Relaxed structures: FeNi2Zn

Films of FeNi2Zn with (110) faces were cut to different thicknesses. Each has the bulk's composition, and bare surfaces. Indices refer to the conventional cell of the ordered crystal (Pmmm). On the tetragonal axes of the simpler crystal in which Fe and Zn aren't told apart, (110) is of the type {101}. The in-plane lattice was held at the bulk's, and all atoms relaxed.

FeNi2Zn (Pmmm), spin-polarized, relaxed in PBEsol (VASP):
{"group": "Pmmm", "cell": {"a": 2.546, "b": 3.397, "c": 5.174}, "sites": [["Fe", "1c", 0, 0, 0.5], ["Ni", "2t", 0.5, 0.5, 0.2574], ["Zn", "1a", 0, 0, 0]]}

The (110) surface of FeNi2Zn (Pmmm), 4.1 Å film, spin-polarized, relaxed in PBEsol (VASP):
8
Lattice="5.1737 0 0 0 4.245 0 0 0 15.0372" pbc="T T F"
Zn 0 3.016 6.179
Fe 2.587 3.016 6.469
Ni 1.277 0.893 6.678
Ni 3.897 0.893 6.678
Ni 1.277 3.016 8.359
Ni 3.897 3.016 8.359
Fe 2.587 0.894 8.568
Zn 0 0.894 8.858

The (110) surface of FeNi2Zn (Pmmm), 6.1 Å film, spin-polarized, relaxed in PBEsol (VASP):
12
Lattice="5.1737 0 0 0 4.245 0 0 0 17.0745" pbc="T T F"
Zn 0 2.768 6.305
Ni 1.309 0.638 6.568
Ni 3.864 0.638 6.568
Fe 2.587 2.771 6.586
Zn 0 1.191 8.537
Fe 2.587 1.191 8.537
Ni 1.299 3.314 8.537
Ni 3.875 3.314 8.537
Ni 1.309 1.745 10.507
Ni 3.864 1.745 10.507
Fe 2.587 3.857 10.488
Zn 0 3.86 10.77

The (110) surface of FeNi2Zn (Pmmm), 8.1 Å film, spin-polarized, relaxed in PBEsol (VASP):
16
Lattice="5.1737 0 0 0 4.245 0 0 0 19.1117" pbc="T T F"
Zn 0 2.817 6.286
Fe 2.587 2.815 6.541
Ni 1.315 0.692 6.589
Ni 3.858 0.692 6.589
Ni 1.318 3.286 8.501
Ni 3.855 3.286 8.501
Zn 0 1.206 8.564
Fe 2.587 1.16 8.572
Zn 0 3.895 10.547
Fe 2.587 3.941 10.54
Ni 1.318 1.814 10.611
Ni 3.855 1.814 10.611
Ni 1.315 0.164 12.523
Ni 3.858 0.164 12.523
Fe 2.587 2.286 12.571
Zn 0 2.284 12.826
